Na2ZnFeF6 (C2/m)

Na2ZnFeF6 was modelled from NaZnF3 (Cmcm) by making a 1 + 1 superlattice of Zn and Fe (001) planes.

PBEsol: plane-wave DFT (GPAW), gave the structure
HSE06: hybrid DFT (VASP), at the PBEsol geometry
MACE-MPA-0: machine-learned potential, relaxed for itself
r2SCAN: meta-GGA DFT (GPAW), at the PBEsol geometry

Computing times, on virtual CPUs of a shared Intel Xeon server
Method | k-points | One run
PBEsol (GPAW) | 9×9×4 | 6.3 min on 8 CPUs
r2SCAN (GPAW) | 9×9×4 | 7.8 min on 8 CPUs
r2SCAN-L (VASP) | 9×9×4 | not given
B3PW91 (VASP) | 5×5×2 | not given
HSE06 (VASP) | 5×5×2 | not given
MACE-MPA-0 | n/a | under 1 s on 1 CPU
PBEsol+DMFT (w2dynamics) | 12×12×6 | not given
One run is the wall time to compute the 10-atom cell from scratch, at fixed geometry with those k-points, plus any analysis of its bands, orbitals and charges, which differs between methods. DMFT's k-points and times are for primitive cells, which can have fewer atoms, and one run covers its bands and all the iterations of its loop.

The spins were started parallel, and another order may lie lower.

The crystal is monoclinic, C2/m (No. 12), with a = 10.234 Å, b = 3.023 Å, c = 7.442 Å, β = 90.5°. Its sites are F 4i (0.0785, 0, 0.750), 4i (0.3716, 0, 0.559), 4i (0.6347, 0, 0.061); Na 4i (0.2527, 0, 0.249); Fe 2a (0, 0, 0); Zn 2c (0, 0, 1/2). Na has 8 F at 2.30 to 2.60 Å; Zn has 6 F at 2.02 to 2.05 Å; Fe has 6 F at 2.03 to 2.09 Å.

Property | Method and value
Band gap (eV) | PBEsol gives 0.10, HSE06 gives 3.14, r2SCAN gives 0.96
Formation energy (eV/atom) | PBEsol gives −2.327
Spin moment per atom (μB) | PBEsol gives 0.40, HSE06 gives 0.40, r2SCAN gives 0.40
Volume per atom (Å³) | PBEsol gives 11.51, MACE-MPA-0 gives 12.50
Bulk modulus (GPa) | MACE-MPA-0 gives 53

The PBEsol gap is so narrow that the bands may be crossed or inverted. Dynamical mean-field theory (PBEsol+DMFT in w2dynamics; U = 7.2 eV and J = 0.82 eV on Fe d; a static U of 12 eV on F p) describes the paramagnet at 600 K. Such results depend on U and J, and a gap is typically 0.6 eV off. The paramagnet is an insulator, whose states are 97% Fe d just below the gap and 48% just above. It has a gap of about 4.0 eV and unscreened d moments of up to 3.9 μB.

At 0 K, MACE-MPA-0 finds no imaginary vibration in a supercell of 80 atoms.